Relaxed structures: Li

Films of Li with (11-20) faces were cut to different thicknesses. Each has the bulk's composition, and bare surfaces. The in-plane lattice was held at the bulk's, and all atoms relaxed.

Li (R-3m), relaxed in vdW-DF-cx (SIESTA):
{"group": "R-3m", "cell": {"a": 3.091, "c": 22.705}, "sites": [["Li", "3a", 0, 0, 0], ["Li", "6c", 0, 0, 0.2222]]}

The (11-20) surface of Li (R-3m), 4.6 Å film, relaxed in PBEsol (VASP):
9
Lattice="7.6836 0.0132 0 -1.2188 5.1385 0 0 0 16.0733" pbc="T T F"
Li 2.358 0.862 6.453
Li -0.609 2.569 6.453
Li 4.106 4.29 6.453
Li 0 0 8.037
Li 4.717 1.721 8.037
Li 1.748 3.431 8.037
Li 2.358 0.862 9.62
Li -0.609 2.569 9.62
Li 4.106 4.29 9.62

The (11-20) surface of Li (R-3m), 4.6 Å film, relaxed in vdW-DF-cx (SIESTA):
9
Lattice="7.7777 0.0115 0 -1.235 5.2068 0 0 0 16.0733" pbc="T T F"
Li 2.386 0.871 6.393
Li -0.617 2.603 6.394
Li 4.157 4.347 6.393
Li 0 0 8.037
Li 4.772 1.743 8.037
Li 1.77 3.475 8.037
Li 2.386 0.871 9.68
Li -0.617 2.603 9.68
Li 4.157 4.347 9.68

The (11-20) surface of Li (R-3m), 6.1 Å film, relaxed in PBEsol (VASP):
12
Lattice="7.6836 0.0132 0 -1.2188 5.1385 0 0 0 17.6099" pbc="T T F"
Li 2.359 0.864 6.387
Li -0.609 2.569 6.388
Li 4.106 4.288 6.387
Li 0 0 8.072
Li 4.717 1.719 8.073
Li 1.748 3.433 8.073
Li 2.357 0.863 9.536
Li -0.609 2.569 9.538
Li 4.108 4.288 9.536
Li 0 0 11.222
Li 4.716 1.719 11.223
Li 1.749 3.433 11.223

The (11-20) surface of Li (R-3m), 6.1 Å film, relaxed in vdW-DF-cx (SIESTA):
12
Lattice="7.7777 0.0115 0 -1.235 5.2068 0 0 0 17.6099" pbc="T T F"
Li 2.387 0.871 6.352
Li -0.617 2.603 6.352
Li 4.156 4.348 6.352
Li 0 0 8.045
Li 4.773 1.744 8.045
Li 1.77 3.474 8.045
Li 2.387 0.871 9.565
Li -0.617 2.603 9.565
Li 4.156 4.348 9.565
Li 0 0 11.258
Li 4.773 1.744 11.258
Li 1.77 3.474 11.258

The (11-20) surface of Li (R-3m), 7.7 Å film, relaxed in PBEsol (VASP):
15
Lattice="7.6836 0.0132 0 -1.2188 5.1385 0 0 0 19.1466" pbc="T T F"
Li 2.358 0.861 6.369
Li -0.609 2.569 6.369
Li 4.107 4.291 6.369
Li 0 0 8.013
Li 4.716 1.721 8.013
Li 1.749 3.43 8.013
Li 2.358 0.861 9.573
Li -0.609 2.569 9.573
Li 4.107 4.291 9.573
Li 0 0 11.133
Li 4.716 1.721 11.133
Li 1.749 3.43 11.133
Li 2.358 0.861 12.777
Li -0.609 2.569 12.777
Li 4.107 4.291 12.777

The (11-20) surface of Li (R-3m), 7.7 Å film, relaxed in vdW-DF-cx (SIESTA):
15
Lattice="7.7777 0.0115 0 -1.235 5.2068 0 0 0 19.1466" pbc="T T F"
Li 2.387 0.872 6.314
Li -0.617 2.603 6.314
Li 4.156 4.347 6.314
Li 0 0 7.995
Li 4.774 1.743 7.995
Li 1.769 3.475 7.995
Li 2.387 0.872 9.573
Li -0.617 2.603 9.573
Li 4.156 4.347 9.573
Li 0 0 11.152
Li 4.774 1.743 11.152
Li 1.769 3.475 11.152
Li 2.387 0.872 12.832
Li -0.617 2.603 12.832
Li 4.156 4.347 12.832
